Crystal record: Al5Bi2As2Sb (R3m)

This crystal was modelled from Al5P2As2Sb (R3m; itself made from AlP by substitution) by replacing P by Bi.

r2SCAN: meta-GGA DFT (our DFT code), gave the structure
HSE06: hybrid DFT (our DFT code), relaxed for itself
PBEsol: plane-wave DFT (our DFT code), relaxed for itself
PBEsol+SOC: plane-wave DFT (VASP), at the r2SCAN geometry

Computing times, on virtual CPUs of a shared AMD EPYC server
Method | k-points | One run
r2SCAN (our DFT code) | 7×7×7 | 1.9 min on 1 CPU
r2SCAN (VASP) | 7×7×7 | not given
PBEsol (our DFT code) | 7×7×7 | 68 s on 1 CPU
PBEsol+SOC (VASP) | 7×7×7 | not given
HLE17 (VASP) | 7×7×7 | not given
rSCAN (VASP) | 7×7×7 | not given
B1WC (VASP) | 4×4×4 | not given
HSE06 (our DFT code) | 7×7×7 | 58 s on 12 CPUs
One run is the wall time to compute the 10-atom cell from scratch, at fixed geometry with those k-points, plus any analysis of its bands, orbitals and charges, which differs between methods.

data_Al5Bi2As2Sb
_symmetry_space_group_name_H-M 'R3m'
_symmetry_Int_Tables_number 160
_cell_length_a 4.277
_cell_length_b 4.277
_cell_length_c 52.523
_cell_angle_alpha 90
_cell_angle_beta 90
_cell_angle_gamma 120
loop_
_atom_site_label
_atom_site_fract_x
_atom_site_fract_y
_atom_site_fract_z
Al1 0 0 0.9992
Al2 0 0 0.5941
Al3 0 0 0.2001
Al4 0 0 0.8061
Al5 0 0 0.4011
Bi1 0 0 0.6462
Bi2 0 0 0.4531
As1 0 0 0.2471
As2 0 0 0.8531
Sb1 0 0 0.0499

Band gap (eV): r2SCAN gives 0.35, HSE06 gives 0.59, PBEsol gives 0.00, PBEsol+SOC gives 0.00
Formation energy (eV/atom): r2SCAN gives −0.245, HSE06 gives −0.260, PBEsol gives −0.100
Volume per atom (Å³): r2SCAN gives 27.73, HSE06 gives 27.64, PBEsol gives 27.57
Harmonic-mean electron mass (m_e): r2SCAN gives 0.076, HSE06 gives 0.082
Harmonic-mean hole mass (m_e): r2SCAN gives 0.13, HSE06 gives 0.15
Highest TO phonon at Γ (cm⁻¹): r2SCAN gives 360, PBEsol gives 344

In r2SCAN the gap is direct; the valence edge is mainly Bi p; the conduction edge is mainly Al s and As s.

At 0 K, r2SCAN finds no imaginary vibration at the zone centre.